Relaxed structures: Hf2N

Biaxial strain was applied to Hf2N in the (001) plane. Positive strain is tensile. The atoms and the rest of the lattice relaxed, so that the only stress is the imposed one.

Hf2N (P42/mnm), unstable to distortion according to a learned potential, relaxed in PBEsol (VASP):
{"group": "P4_2/mnm", "cell": {"a": 5.289, "c": 3.221}, "sites": [["Hf", "4f", 0.2045, 0.7955, 0.5], ["N", "2a", 0, 0, 0]]}

Hf2N (P42/mnm), +1.2% biaxial strain in the (001) plane, relaxed in PBEsol (VASP):
{"group": "P4_2/mnm", "cell": {"a": 5.352, "c": 3.202}, "sites": [["Hf", "4f", 0.204, 0.796, 0.5], ["N", "2a", 0, 0, 0]]}

Hf2N (P42/mnm), +2.4% biaxial strain in the (001) plane, relaxed in PBEsol (VASP):
{"group": "P4_2/mnm", "cell": {"a": 5.415, "c": 3.184}, "sites": [["Hf", "4f", 0.2031, 0.7969, 0.5], ["N", "2a", 0, 0, 0]]}

Hf2N (P42/mnm), +3.6% biaxial strain in the (001) plane, relaxed in PBEsol (VASP):
{"group": "P4_2/mnm", "cell": {"a": 5.479, "c": 3.168}, "sites": [["Hf", "4f", 0.202, 0.798, 0.5], ["N", "2a", 0, 0, 0]]}

Hf2N (P42/mnm), +3.6% biaxial strain in the (001) plane, relaxed in r2SCAN (VASP):
{"group": "P4_2/mnm", "cell": {"a": 5.505, "c": 3.189}, "sites": [["Hf", "4f", 0.2012, 0.7988, 0.5], ["N", "2a", 0, 0, 0]]}

Hf2N (P42/mnm), +3.6% biaxial strain in the (001) plane, other dimensions held, relaxed in PBEsol (VASP):
{"group": "P4_2/mnm", "cell": {"a": 5.479, "c": 3.221}, "sites": [["Hf", "4f", 0.2019, 0.7981, 0.5], ["N", "2a", 0, 0, 0]]}
